Computed properties of BaSrAg2Sb2 (P-3m1)

The starting structure is a calculated one from the Alexandria database (agm004744607).

How was it computed?
Structure relaxed by r2SCAN in the program VASP. Also run on that structure: G0W0@r2SCAN (VASP). Relaxed separately: PBEsol (VASP) and the machine-learned potential PET-MAD-S 1.6.

Computing times, on virtual CPUs of a shared AMD EPYC server
Method | k-points | One run
r2SCAN (VASP) | 9×9×4 | not given
r2SCAN (GPAW) | 9×9×4 | 4.3 min on 8 CPUs
PBEsol (VASP) | 9×9×4 | not given
SCAN (VASP) | 9×9×4 | not given
TASK (GPAW) | 9×9×4 | 5.2 min on 4 CPUs
HSE06 (VASP) | 5×5×2 | not given
HSEsol (VASP) | 5×5×2 | not given
G0W0@r2SCAN (VASP) | 4×4×2 | not given
PET-MAD-S 1.6 | n/a | under 1 s on 1 CPU
One run is the wall time to compute the 6-atom cell from scratch, at fixed geometry with those k-points, plus any analysis of its bands, orbitals and charges, which differs between methods.

The G0W0@r2SCAN gap is rough, as its basis and k-mesh aren't fully converged. Spin-orbit coupling is left out of the properties listed below, though the crystal holds Sb.

Where are the atoms?
Trigonal, P-3m1 (No. 164), with a = 4.821 Å, c = 8.989 Å
Sr 1b (0, 0, 1/2)
Ag 2d (1/3, 2/3, 0.269)
Sb 2d (2/3, 1/3, 0.259)
Ba 1a (0, 0, 0)

What does the calculation predict?
Method | Band gap (eV) | Formation energy (eV/atom) | Volume per atom (Å³) | Bulk modulus (GPa)
r2SCAN | 0.25 | −0.910 | 30.15 | n/a
G0W0@r2SCAN | 0.54 | n/a | n/a | n/a
PBEsol | 0.00 | −0.782 | 28.83 | n/a
PET-MAD-S 1.6 | n/a | −0.916 | 30.12 | 42

QSGW in the program VASP has no result, as its cycles of GW didn't settle.

What is known of its stability?
At 0 K, PET-MAD-S 1.6 finds no imaginary vibration in a supercell of 48 atoms.